Lu5BiS4 (Immm)

This crystal was derived from Sc5BiSe4 (Immm) by replacing Sc by Lu, then replacing Se by S.

We optimised the atoms and lattice with plane-wave r2SCAN in our DFT code, keeping the symmetry. For comparison we relaxed it with PBEsol (our DFT code) and the machine-learned potential PET-OMAD-S.

Computing times, on virtual CPUs of a shared AMD EPYC server
Method | k-points | One run
r2SCAN (our DFT code) | 8×8×8 | 74 s on 2 CPUs
r2SCAN (VASP) | 8×8×8 | not given
PBEsol (our DFT code) | 8×8×8 | 2 min on 1 CPU
r2SCAN+SOC (our DFT code) | 8×8×8 | 3.7 min on 12 CPUs
HSE06 (our DFT code) | 8×8×8 | 66 s on 16 CPUs
PET-OMAD-S | n/a | under 1 s on 1 CPU
One run is the wall time to compute the 10-atom cell from scratch, at fixed geometry with those k-points, plus any analysis of its bands, orbitals and charges, which differs between methods.

The formation energy's elemental references include the S8 molecule. The density of states is a broadened average over interpolated bands, and can be 20% or more from the value at the Fermi level itself.

Property | Method and value
Formation energy (eV/atom) | r2SCAN gives −1.764, PBEsol gives −1.625, PET-OMAD-S gives −1.531
Volume per atom (Å³) | r2SCAN gives 21.39, PBEsol gives 20.72, PET-OMAD-S gives 21.02
Bulk modulus (GPa) | PBEsol gives 94
Density of states at E_F (states/eV per atom) | r2SCAN gives 0.39, PBEsol gives 0.40
Shear modulus (GPa) | PBEsol gives 43
Debye temperature from elasticity (K) | PBEsol gives 256
Highest phonon at Γ (cm⁻¹) | PBEsol gives 314, PET-OMAD-S gives 284

It has no band gap in r2SCAN, and the states at the Fermi level are mainly Lu d. It has none in HSE06 either.

At 0 K, PBEsol finds no imaginary vibration at the zone centre, though PET-OMAD-S finds it unstable, with imaginary vibration at the zone centre (down to 46i cm⁻¹).

The crystal is orthorhombic, Immm (No. 71), with a = 3.915 Å, b = 5.600 Å, c = 19.516 Å. Its sites are Lu 2d (0, 1/2, 0), 4j (1/2, 0, 0.1154), 4j (0, 1/2, 0.1998); S 4i (0, 0, 0.2062), 4i (0, 0, 0.3981); Bi 2a (0, 0, 0).